Relaxed structures: TiCrN2

In TiCrN2, one Cr atom in 8 was replaced by Mn, Fe or Ni. All runs used one cell of 32 atoms, in which the atoms and the lattice relaxed.

TiCrN2 (P4/mmm), spin-polarized, relaxed in r2SCAN (VASP):
{"group": "P4/mmm", "cell": {"a": 2.977, "c": 4.184}, "sites": [["Cr", "1a", 0, 0, 0], ["N", "1b", 0, 0, 0.5], ["N", "1c", 0.5, 0.5, 0], ["Ti", "1d", 0.5, 0.5, 0.5]]}

Mn substituting for Cr in TiCrN2 (P4/mmm), 1 in 8, spin-polarized, relaxed in r2SCAN (VASP):
{"group": "I4/mmm", "cell": {"a": 8.437, "c": 8.38}, "sites": [["Cr", "2b", 0, 0, 0.5], ["Cr", "4c", 0, 0.5, 0], ["Cr", "8h", 0.2497, 0.2497, 0], ["Mn", "2a", 0, 0, 0], ["N", "4d", 0, 0.5, 0.25], ["N", "4e", 0, 0, 0.2539], ["N", "8f", 0.25, 0.25, 0.25], ["N", "8i", 0, 0.2555, 0], ["N", "8j", 0, 0.2501, 0.5], ["Ti", "16n", 0, 0.2496, 0.2489]]}

Fe substituting for Cr in TiCrN2 (P4/mmm), 1 in 8, spin-polarized, relaxed in r2SCAN (VASP):
{"group": "I4/mmm", "cell": {"a": 8.422, "c": 8.368}, "sites": [["Cr", "2b", 0, 0, 0.5], ["Cr", "4c", 0, 0.5, 0], ["Cr", "8h", 0.2495, 0.2495, 0], ["Fe", "2a", 0, 0, 0], ["N", "4d", 0, 0.5, 0.25], ["N", "4e", 0, 0, 0.2551], ["N", "8f", 0.25, 0.25, 0.25], ["N", "8i", 0, 0.2559, 0], ["N", "8j", 0, 0.25, 0.5], ["Ti", "16n", 0, 0.2485, 0.2472]]}

Fe substituting for Cr in TiCrN2 (P4/mmm), 1 in 8, spin-polarized, relaxed in PBEsol (VASP):
{"group": "I4/mmm", "cell": {"a": 8.318, "c": 8.266}, "sites": [["Cr", "2b", 0, 0, 0.5], ["Cr", "4c", 0, 0.5, 0], ["Cr", "8h", 0.2477, 0.2477, 0], ["Fe", "2a", 0, 0, 0], ["N", "4d", 0, 0.5, 0.25], ["N", "4e", 0, 0, 0.2527], ["N", "8f", 0.25, 0.25, 0.25], ["N", "8i", 0, 0.2553, 0], ["N", "8j", 0, 0.2498, 0.5], ["Ti", "16n", 0, 0.2494, 0.2487]]}

Ni substituting for Cr in TiCrN2 (P4/mmm), 1 in 8, spin-polarized, relaxed in r2SCAN (VASP):
{"group": "I4/mmm", "cell": {"a": 8.425, "c": 8.362}, "sites": [["Cr", "2b", 0, 0, 0.5], ["Cr", "4c", 0, 0.5, 0], ["Cr", "8h", 0.2484, 0.2484, 0], ["N", "4d", 0, 0.5, 0.25], ["N", "4e", 0, 0, 0.2523], ["N", "8f", 0.25, 0.25, 0.25], ["N", "8i", 0, 0.2543, 0], ["N", "8j", 0, 0.2494, 0.5], ["Ni", "2a", 0, 0, 0], ["Ti", "16n", 0, 0.2506, 0.2503]]}

Ni substituting for Cr in TiCrN2 (P4/mmm), 1 in 8, spin-polarized, relaxed in PBEsol (VASP):
{"group": "I4/mmm", "cell": {"a": 8.322, "c": 8.264}, "sites": [["Cr", "2b", 0, 0, 0.5], ["Cr", "4c", 0, 0.5, 0], ["Cr", "8h", 0.2475, 0.2475, 0], ["N", "4d", 0, 0.5, 0.25], ["N", "4e", 0, 0, 0.2534], ["N", "8f", 0.25, 0.25, 0.25], ["N", "8i", 0, 0.2563, 0], ["N", "8j", 0, 0.2494, 0.5], ["Ni", "2a", 0, 0, 0], ["Ti", "16n", 0, 0.2499, 0.2496]]}
